Orthorhombic CdSnSTe from first principles

This crystal was built from PbSnSTe (Amm2; itself made from PbS by substitution) by replacing Pb by Cd.

VASP relaxed the cell in rev-vdW-DF2, with PBE PAW potentials (S, Cd, Sn_d, Te), a 500 eV cutoff, Gaussian smearing of 0.1 eV.

Computing times, on virtual CPUs of a shared server
Method | k-points | One run
rev-vdW-DF2 (VASP) | 8×8×8 | 2.7 min on 2 CPUs
MS2 (VASP) | 8×8×8 | 5 min on 1 CPU
HSE06 (VASP) | 4×5×5 | 8.2 min on 6 CPUs
One run is the wall time to compute the 4-atom cell from scratch, at fixed geometry with those k-points, plus any analysis of its bands, orbitals and charges, which differs between methods.

A machine-learned potential finds that this structure, once disturbed, distorts and gains at least 49 meV per atom. The density of states is a broadened average over interpolated bands, and can be 20% or more from the value at the Fermi level itself. The formation energy's elemental references include the S8 molecule. The Fermi velocity is from interpolated bands, which at times puts it 10 to 20% too low.

Method | Formation energy (eV/atom) | Volume per atom (Å³) | Density of states at E_F (states/eV per atom) | Mean Fermi velocity (10⁵ m/s)
rev-vdW-DF2 | −0.357 | 26.78 | 0.20 | 4.7

It has no band gap in rev-vdW-DF2, and the states at the Fermi level are mainly Te p and S p. Local-orbital LDA in the program SIESTA disagrees on the volume per atom, giving 24.77 Å³.

The crystal is orthorhombic (Amm2). Its primitive cell in extended XYZ format, in Å:
4
Lattice="4.2048 0 0 0 2.0317 6.2685 0 -2.0317 6.2685" pbc="T T T"
S 0 0 7.996
Sn 2.102 0 1.677
Te 2.102 0 4.85
Cd 0 0 10.552